Relaxed structures: Zn2VAsO7

In Zn2VAsO7, one O atom in 21 (site 3 of 5) was replaced by N or Br. All runs used one cell of 33 atoms, in which the atoms and the lattice relaxed.

Zn2VAsO7 (Cm), relaxed in PBEsol (VASP):
{"group": "Cm", "cell": {"a": 6.464, "b": 8.535, "c": 4.912, "beta": 103.48}, "sites": [["As", "2a", 0.2615, 0.5, 0.1024], ["O", "2a", 0.0737, 0.5, 0.7882], ["O", "2a", 0.4118, 0, 0.2341], ["O", "2a", 0.4932, 0.5, 0.9847], ["O", "4b", 0.2328, 0.1674, 0.7084], ["O", "4b", 0.2693, 0.3319, 0.2917], ["V", "2a", 0.2425, 0, 0.8996], ["Zn", "4b", 0.0066, 0.3104, 0.4955]]}

N substituting for O (site 3 of 5) in Zn2VAsO7 (Cm), 1 in 21, spin-polarized, relaxed in PBEsol (VASP):
33
Lattice="-5.3224 0 -4.7418 -4.4157 -4.2776 4.8287 -4.4157 4.2776 4.8287" pbc="T T T"
N -2.378 0 -1.145
As -4.921 0 -0.405
O -6.466 0 0.334
V -1.679 0 0.534
V -8.214 0 0.616
O -3.907 0 1.002
O -10.445 0 1.066
O -5.045 -2.86 1.408
O -1.849 -1.442 1.433
O -1.849 1.442 1.433
O -5.045 2.86 1.408
O -8.361 -1.442 1.525
O -8.361 1.442 1.525
Zn -3.861 -1.616 2.445
Zn -3.861 1.616 2.445
Zn -7.145 -2.684 2.52
Zn -10.386 -1.608 2.51
Zn -10.386 1.608 2.51
Zn -7.145 2.684 2.52
O -5.782 -1.419 3.389
O -5.782 1.419 3.389
O -9.152 -2.858 3.511
O -12.323 -1.434 3.49
O -12.323 1.434 3.49
O -9.152 2.858 3.511
O -10.063 0 3.731
O -3.487 0 3.717
As -5.987 0 4.309
As -12.503 0 4.386
O -7.617 0 4.855
V -9.321 0 5.321
O -11.655 0 5.876
O -8.842 0 9.644

Br substituting for O (site 3 of 5) in Zn2VAsO7 (Cm), 1 in 21, spin-polarized, relaxed in PBEsol (VASP):
33
Lattice="-5.2586 -0.1182 -5.1034 -4.2108 -4.3883 4.9113 -4.0883 4.3578 4.9863" pbc="T T T"
Br -1.54 -0.029 -1.349
O -7.704 2.772 -1.317
O -8.14 -3.158 -1.116
As -4.717 -0.107 -0.633
O -6.372 -0.133 -0.126
V -8.086 -0.128 0.382
O -3.799 -0.093 0.818
O -9.32 3.741 0.823
V -1.782 -0.071 1.019
O -5.015 -2.88 1.168
O -8.222 -1.53 1.345
O -8.121 1.254 1.367
O -1.735 1.465 1.77
O -2.026 -1.594 1.921
Zn -6.857 -2.663 2.152
Zn -6.953 2.529 2.327
Zn -9.954 1.501 2.38
Zn -3.589 1.916 2.459
Zn -3.838 -1.975 2.563
Zn -10.015 -1.746 2.565
O -5.427 1.449 2.982
O -8.678 -3.091 3.335
O -5.645 -1.41 3.303
O -8.601 2.812 3.459
O -9.63 -0.051 3.562
O -3.556 0.026 3.824
As -5.475 0.105 4.119
O -7.168 0.514 4.515
As -12.207 -0.292 4.659
V -8.764 0.121 5.108
O -4.942 0.082 5.799
O -8.498 -1.298 5.933
O -10.997 -0.294 5.912
